Relaxed structures: MnFeCoPd

Films of MnFeCoPd with (110) faces were cut to different thicknesses. Each has the bulk's composition, and bare surfaces. The in-plane lattice was held at the bulk's, and all atoms relaxed.

MnFeCoPd (P4mm), spin-polarized, relaxed in PBEsol:
{"group": "P4mm", "cell": {"a": 2.723, "c": 6.505}, "sites": [["Co", "1b", 0.5, 0.5, 0.0307], ["Fe", "1a", 0, 0, 0.2384], ["Mn", "1b", 0.5, 0.5, 0.4777], ["Pd", "1a", 0, 0, 0.7533]]}

MnFeCoPd (P4mm), spin-polarized, relaxed in r2SCAN (doubtful):
{"group": "P4mm", "cell": {"a": 2.903, "c": 6.25}, "sites": [["Co", "1b", 0.5, 0.5, 0.0255], ["Fe", "1a", 0, 0, 0.2268], ["Mn", "1b", 0.5, 0.5, 0.4893], ["Pd", "1a", 0, 0, 0.7584]]}

The (110) surface of MnFeCoPd (P4mm), 3.8 Å film, spin-polarized, relaxed in PBEsol:
8
Lattice="6.5057 0 0 0 3.8509 0 0 0 14.922" pbc="T T F"
Mn 3.333 0 6.464
Pd 1.607 1.925 6.458
Fe 5.003 1.925 6.486
Co 6.322 0 6.63
Co 6.322 1.925 8.292
Fe 5.003 0 8.436
Pd 1.607 0 8.464
Mn 3.333 1.925 8.458

The (110) surface of MnFeCoPd (P4mm), 3.8 Å film, spin-polarized, relaxed in r2SCAN:
8
Lattice="6.2496 0 0 0 4.1057 0 0 0 14.922" pbc="T T F"
Mn 3.14 0 6.339
Co 6.115 0 6.476
Pd 1.531 2.053 6.475
Fe 4.838 2.053 6.579
Fe 4.838 0 8.343
Pd 1.531 0 8.447
Co 6.115 2.053 8.446
Mn 3.14 2.053 8.583

The (110) surface of MnFeCoPd (P4mm), 5.8 Å film, spin-polarized, relaxed in PBEsol:
12
Lattice="6.5057 0 0 0 3.8509 0 0 0 16.8441" pbc="T T F"
Mn 3.337 0 6.337
Pd 1.551 1.925 6.46
Fe 5.055 1.925 6.484
Co 6.324 0 6.692
Pd 1.73 0 8.422
Fe 4.839 0 8.422
Mn 3.387 1.925 8.422
Co 6.303 1.925 8.422
Co 6.324 0 10.152
Pd 1.551 1.925 10.384
Fe 5.055 1.925 10.36
Mn 3.337 0 10.507

The (110) surface of MnFeCoPd (P4mm), 5.8 Å film, spin-polarized, relaxed in r2SCAN:
12
Lattice="6.2496 0 0 0 4.1057 0 0 0 16.8441" pbc="T T F"
Mn 3.155 0 6.259
Pd 1.491 2.053 6.392
Co 6.097 0 6.479
Fe 4.863 2.053 6.481
Pd 1.595 0 8.422
Fe 4.778 0 8.422
Mn 3.178 2.053 8.422
Co 6.109 2.053 8.422
Co 6.097 0 10.365
Fe 4.863 2.053 10.363
Pd 1.491 2.053 10.452
Mn 3.155 0 10.585

The (110) surface of MnFeCoPd (P4mm), 7.7 Å film, spin-polarized, relaxed in PBEsol:
16
Lattice="6.5057 0 0 0 3.8509 0 0 0 18.7661" pbc="T T F"
Mn 3.348 0 6.321
Pd 1.534 1.925 6.439
Fe 5.078 1.925 6.485
Co 6.324 0 6.683
Mn 3.374 1.925 8.321
Pd 1.692 0 8.403
Fe 4.866 0 8.418
Co 6.31 1.925 8.464
Co 6.31 0 10.302
Fe 4.866 1.925 10.348
Mn 3.374 0 10.445
Pd 1.692 1.925 10.363
Co 6.324 1.925 12.083
Pd 1.534 0 12.327
Fe 5.078 0 12.281
Mn 3.348 1.925 12.445

The (110) surface of MnFeCoPd (P4mm), 7.7 Å film, spin-polarized, relaxed in r2SCAN:
16
Lattice="6.2496 0 0 0 4.1057 0 0 0 18.7661" pbc="T T F"
Mn 3.173 0 6.191
Pd 1.497 2.053 6.325
Co 6.085 0 6.434
Fe 4.877 2.053 6.399
Pd 1.552 0 8.339
Mn 3.18 2.053 8.323
Co 6.098 2.053 8.341
Fe 4.787 0 8.369
Mn 3.18 0 10.443
Co 6.098 0 10.425
Pd 1.552 2.053 10.427
Fe 4.787 2.053 10.397
Co 6.085 2.053 12.332
Pd 1.497 0 12.441
Fe 4.877 0 12.367
Mn 3.173 2.053 12.575
